Relaxed structures: RuPt3

In RuPt3, every Ru atom was replaced by Rh or Ir. Each began in the structure of RuPt3, and the atoms and the lattice relaxed within its symmetry.

RuPt3 (P4/mmm), relaxed in PBEsol (VASP):
{"group": "P4/mmm", "cell": {"a": 2.738, "c": 7.779}, "sites": [["Pt", "1b", 0, 0, 0.5], ["Pt", "2h", 0.5, 0.5, 0.2382], ["Ru", "1a", 0, 0, 0]]}

RuPt3 (P4/mmm), relaxed in LDA (GPAW):
{"group": "P4/mmm", "cell": {"a": 2.719, "c": 7.718}, "sites": [["Pt", "1b", 0, 0, 0.5], ["Pt", "2h", 0.5, 0.5, 0.2381], ["Ru", "1a", 0, 0, 0]]}

RuPt3 (P4/mmm), relaxed in mBEEF (VASP):
{"group": "P4/mmm", "cell": {"a": 2.711, "c": 7.764}, "sites": [["Pt", "1b", 0, 0, 0.5], ["Pt", "2h", 0.5, 0.5, 0.2388], ["Ru", "1a", 0, 0, 0]]}

RhPt3 (P4/mmm), relaxed in PBEsol (VASP):
{"group": "P4/mmm", "cell": {"a": 2.745, "c": 7.773}, "sites": [["Pt", "1b", 0, 0, 0.5], ["Pt", "2h", 0.5, 0.5, 0.2424], ["Rh", "1a", 0, 0, 0]]}

IrPt3 (P4/mmm), relaxed in PBEsol (VASP):
{"group": "P4/mmm", "cell": {"a": 2.759, "c": 7.772}, "sites": [["Ir", "1a", 0, 0, 0], ["Pt", "1b", 0, 0, 0.5], ["Pt", "2h", 0.5, 0.5, 0.2427]]}

IrPt3 (P4/mmm), relaxed in LDA (GPAW):
{"group": "P4/mmm", "cell": {"a": 2.739, "c": 7.715}, "sites": [["Ir", "1a", 0, 0, 0], ["Pt", "1b", 0, 0, 0.5], ["Pt", "2h", 0.5, 0.5, 0.2424]]}

IrPt3 (P4/mmm), relaxed in mBEEF (VASP):
{"group": "P4/mmm", "cell": {"a": 2.733, "c": 7.692}, "sites": [["Ir", "1a", 0, 0, 0], ["Pt", "1b", 0, 0, 0.5], ["Pt", "2h", 0.5, 0.5, 0.2418]]}
